Crystal record: Ba3CaAu (Pm-3m)

Ba3CaAu was derived from Sr3CaAu (Pm-3m) by replacing Sr by Ba.

How was it computed?
r2SCAN: meta-GGA DFT (our DFT code), gave the structure
PBEsol: plane-wave DFT (our DFT code), relaxed for itself

Computing times, on virtual CPUs of a shared AMD EPYC server
Method | k-points | One run
r2SCAN (our DFT code) | 7×7×7 | 42 s on 1 CPU
PBEsol (our DFT code) | 7×7×7 | 30 s on 1 CPU
rSCAN (GPAW) | 7×7×7 | not given
HSE06 (our DFT code) | 6×6×6 | 56 s on 6 CPUs
One run is the wall time to compute the 5-atom cell from scratch, at fixed geometry with those k-points, plus any analysis of its bands, orbitals and charges, which differs between methods.

The plasma energy is the unscreened one, from the bands' slopes on the Fermi surface, which was sampled on a fine grid of its own, and not on the k-mesh. It is not the plasmon's energy, which is shifted by transitions between bands. Among metals that have been measured, Drude fits to optical data mostly come within 10% of such values for simple and noble metals. They are up to about 40% lower for transition metals and their compounds, and lower still for strongly correlated ones. Spin-orbit coupling can matter with Au: in tests on metals with 5d elements, it lowered the plasma energy by 5% typically and 17% at most. The resistivity is only the part that phonons cause in a perfect, ordered crystal, by the Boltzmann equation with harmonic phonons and no thermal expansion. In tests, half of 74 compounds measured 1.1 to 2 times r2SCAN's value, or 1.2 to 2.1 times PBEsol's, in part from their defects. A quarter measured more, carbides often several times as much, and a few about a third less than was computed. Spin-orbit coupling is left out, and can matter with Au: in tests with Ta, W, Re, Ir and Pt, leaving it out put the resistivity 4 to 36% low.

Where are the atoms?
data_Ba3CaAu
_symmetry_space_group_name_H-M 'Pm-3m'
_symmetry_Int_Tables_number 221
_cell_length_a 6.459
_cell_length_b 6.459
_cell_length_c 6.459
_cell_angle_alpha 90
_cell_angle_beta 90
_cell_angle_gamma 90
loop_
_atom_site_label
_atom_site_fract_x
_atom_site_fract_y
_atom_site_fract_z
Ca1 0 0 0
Ba1 0 0.5 0.5
Au1 0.5 0.5 0.5

What is known of its stability?
At 0 K, r2SCAN finds no imaginary vibration in a supercell of 40 atoms.

What does the calculation predict?
Property | Method and value
Formation energy (eV/atom) | r2SCAN gives −0.304, PBEsol gives −0.250
Volume per atom (Å³) | r2SCAN gives 53.89, PBEsol gives 50.42
Resistivity from phonons at 300 K (mean over directions), in μΩ cm | r2SCAN gives 41.9, PBEsol gives 41.0
Drude plasma energy (mean over directions), in eV | r2SCAN gives 2.43, PBEsol gives 2.47

It has no band gap in r2SCAN. It has none in HSE06 either. Local-orbital vdW-DF-cx in the program SIESTA disagrees on the formation energy, giving −0.119 eV/atom. M11-L in the program VASP has no result, as it failed a test of convergence.